Crystal record: LaBiScAlO6 (P42/m)

LaBiScAlO6 was derived from La2ScAlO6 (I4/m; itself made from LaAlO3 by substitution) by replacing 50% of the La by Bi in an ordered pattern, then rearranging the Bi and La atoms into a pattern of space group P42/m.

Method
The geometry is from PBEsol (VASP, 520 eV cutoff) under symmetry constraints. Values from the machine-learned potential MACE-MPA-0 follow a separate relaxation.

Computing times, on virtual CPUs of a shared server
Method | k-points | One run
PBEsol (VASP) | 4×4×3 | 3.7 min on 2 CPUs
MACE-MPA-0 | n/a | 1.3 s on 1 CPU
One run is the wall time to compute the 20-atom cell from scratch, at fixed geometry with those k-points, plus any analysis of its bands, orbitals and charges, which differs between methods.

A machine-learned potential finds that this structure, once disturbed, distorts and gains at least 27 meV per atom. Spin-orbit coupling is left out of the properties listed below, though the crystal holds Bi.

Structure
The crystal is tetragonal (P42/m). Its primitive cell in extended XYZ format, in Å:
20
Lattice="0 5.478 0 5.478 0 0 0 0 -7.8573" pbc="T T T"
O 3.719 1.091 -0.027
O 0.984 3.846 -3.956
O 4.494 1.632 -3.956
O 1.759 4.387 -0.027
O 1.648 0.98 -3.956
O 4.371 3.723 -0.027
O 1.107 1.755 -0.027
O 3.83 4.498 -3.956
O 0 0 -2.073
O 2.739 2.739 -6.002
O 0 0 -5.838
O 2.739 2.739 -1.909
Al 0 0 -3.956
Al 2.739 2.739 -0.027
Sc 2.739 2.739 -3.956
Sc 0 0 -0.027
Bi 0 2.739 -5.92
Bi 0 2.739 -1.991
La 2.739 0 -1.991
La 2.739 0 -5.92

Properties
Property | Method and value
Band gap (eV) | PBEsol gives 2.22
Formation energy (eV/atom) | PBEsol gives −2.897, MACE-MPA-0 gives −2.922
Volume per atom (Å³) | PBEsol gives 11.79, MACE-MPA-0 gives 12.23
Harmonic-mean electron mass (m_e) | PBEsol gives 0.415

In PBEsol the gap is indirect; the valence edge is mainly O p; the conduction edge is mainly Bi p.

Stability
At 0 K, MACE-MPA-0 finds it unstable, with imaginary vibration at the zone centre (down to 151i cm⁻¹).